Crystal record: Na2CuGaF6 (C2/m)

Na2CuGaF6 was built from Ag2AuGaF6 (C2/m) by replacing Au by Cu, then replacing Ag by Na.

How was it computed?
Our DFT code relaxed the cell in r2SCAN, with our DFT code's soft PAW datasets, plane waves to 500 eV, Gaussian smearing of 0.02 eV. That geometry also served for the hybrid HSE06 (our DFT code). A copy was also relaxed with PBEsol (Quantum ESPRESSO).

Computing times, on virtual CPUs of a shared AMD EPYC server
Method | k-points | One run
r2SCAN (our DFT code) | 5×5×5 | 41 s on 1 CPU
PBEsol (Quantum ESPRESSO) | 5×5×5 | not given
r2SCAN+D4 (our DFT code) | 5×5×5 | 24 s on 1 CPU
TASK (VASP) | 5×5×5 | not given
HSE06 (our DFT code) | 3×3×3 | 37 s on 1 CPU
Hartree-Fock (our DFT code) | 3×3×3 | 72 s on 1 CPU
One run is the wall time to compute the 10-atom cell from scratch, at fixed geometry with those k-points, plus any analysis of its bands, orbitals and charges, which differs between methods.

An atom moved by 1.1 Å as the cell relaxed, so its bonds may not be those that it was built with. The cell's proportions changed by 27% as it relaxed.

Where are the atoms?
The crystal is monoclinic (C2/m). Its primitive cell in POSCAR format:
Na2CuGaF6
1.0
3.3292 -4.2688 -0.3037
3.3292 4.2688 -0.3037
-2.2443 0 5.0447
F Ga Na Cu
6 1 2 1
Direct
0.3142 0.3142 0.6911
0.6858 0.6858 0.3089
0.8347 0.5262 0.7492
0.1653 0.4738 0.2508
0.4738 0.1653 0.2508
0.5262 0.8347 0.7492
0.5 0.5 0.5
0.7132 0.2868 0
0.2868 0.7132 0
0 0 0.5

What does the calculation predict?
Property | Method and value
Band gap (eV) | r2SCAN gives 2.78, HSE06 gives 4.27, PBEsol gives 2.40
Formation energy (eV/atom) | r2SCAN gives −2.591, PBEsol gives −2.344
Volume per atom (Å³) | r2SCAN gives 13.76, PBEsol gives 14.20
Mean static permittivity | r2SCAN gives 5.0, PBEsol gives 5.0

In r2SCAN the gap is indirect; the valence edge is mainly Cu d. Hartree-Fock typically makes a semiconductor's gap 5.9 eV too wide. Hartree-Fock in our DFT code disagrees on the band gap, giving 13.51 eV.

What is known of its stability?
At 0 K, r2SCAN finds no imaginary vibration at the zone centre, though PBEsol finds a vibration that is very soft or unstable.